Relaxed structures: Ga2AlN3

One point defect at a time was put into Ga2AlN3: Al vacancy (site 2 of 2); Al-on-Ga antisite (site 3 of 4); Ga interstitial. The perfect cell has 36 atoms. Its lattice was held, and the atoms relaxed.

A neutral Al vacancy (site 2 of 2) in Ga2AlN3 (P3m1), 36-atom cell, spin-polarized, relaxed in PBE (VASP):
{"group": "P31m", "cell": {"a": 5.522, "c": 15.52}, "sites": [["Al", "2b", "1/3", "2/3", 0.333], ["Al", "3c", 0, 0.3359, 0.1668], ["Ga", "1a", 0, 0, 0.0044], ["Ga", "1a", 0, 0, 0.6646], ["Ga", "2b", "1/3", "2/3", 0.002], ["Ga", "2b", "1/3", "2/3", 0.6662], ["Ga", "3c", 0, 0.332, 0.8341], ["Ga", "3c", 0, 0.3386, 0.4966], ["N", "1a", 0, 0, 0.133], ["N", "1a", 0, 0, 0.4694], ["N", "1a", 0, 0, 0.7913], ["N", "2b", "1/3", "2/3", 0.1277], ["N", "2b", "1/3", "2/3", 0.4545], ["N", "2b", "1/3", "2/3", 0.7926], ["N", "3c", 0, 0.3318, 0.9605], ["N", "3c", 0, 0.3351, 0.6241], ["N", "3c", 0, 0.3861, 0.2864]]}

A neutral Al-on-Ga antisite (site 3 of 4) in Ga2AlN3 (P3m1), 36-atom cell, relaxed in PBE (VASP):
{"group": "P31m", "cell": {"a": 5.522, "c": 15.52}, "sites": [["Al", "1a", 0, 0, 0.169], ["Al", "1a", 0, 0, 0.8342], ["Al", "2b", "1/3", "2/3", 0.1684], ["Al", "3c", 0, 0.6664, 0.3295], ["Ga", "1a", 0, 0, 0.4952], ["Ga", "2b", "1/3", "2/3", 0.4959], ["Ga", "2b", "1/3", "2/3", 0.8342], ["Ga", "3c", 0, 0.6677, 0.6658], ["Ga", "3c", 0, 0.6683, 0.0032], ["N", "1a", 0, 0, 0.292], ["N", "1a", 0, 0, 0.6226], ["N", "1a", 0, 0, 0.9579], ["N", "2b", "1/3", "2/3", 0.2915], ["N", "2b", "1/3", "2/3", 0.6238], ["N", "2b", "1/3", "2/3", 0.9617], ["N", "3c", 0, 0.6662, 0.4526], ["N", "3c", 0, 0.6674, 0.1313], ["N", "3c", 0, 0.6753, 0.7937]]}

A neutral Ga interstitial in Ga2AlN3 (P3m1), 36-atom cell, spin-polarized, relaxed in PBE (VASP):
37
Lattice="4.7821 2.7609 0 4.7821 -2.7609 0 0 0 -15.5205" pbc="T T T"
Ga 7.483 0.647 -13.75
N 1.62 0.715 -13.538
N 4.61 1.057 -13.538
Al 5.632 -0.422 -12.717
N 3.941 -1.398 -12.579
Al 3.163 0.31 -12.643
Al 5.031 2.597 -12.643
N 6.301 -0.035 -10.953
N 0.161 -0.092 -10.772
N 3.182 0.198 -10.772
Al 3.253 -1.795 -10.591
Al 6.391 -1.792 -10.195
Al 4.825 0.921 -10.195
N 7.962 0.924 -8.593
N 6.366 -1.817 -8.348
N 4.791 0.912 -8.348
Ga 4.736 -2.735 -7.838
Ga 3.181 -0.041 -7.838
Ga 6.42 0.033 -7.802
N 3.162 -0.035 -5.88
N 6.375 0.008 -5.856
N 9.514 0.007 -5.88
Ga 6.35 -1.853 -5.312
Ga 4.751 0.916 -5.312
Ga 7.947 0.915 -5.207
N 1.55 0.895 -3.365
N 4.731 0.907 -3.365
N 7.922 0.901 -3.233
Ga 6.274 -0.051 -2.728
Ga 3.143 0.032 -2.719
Ga 4.78 2.718 -2.719
N 6.225 -0.079 -0.784
N 3.137 0.045 -0.763
N 4.788 2.706 -0.763
Ga 7.912 0.895 -0.458
Ga 1.547 0.876 -0.021
Ga 4.713 0.914 -0.021
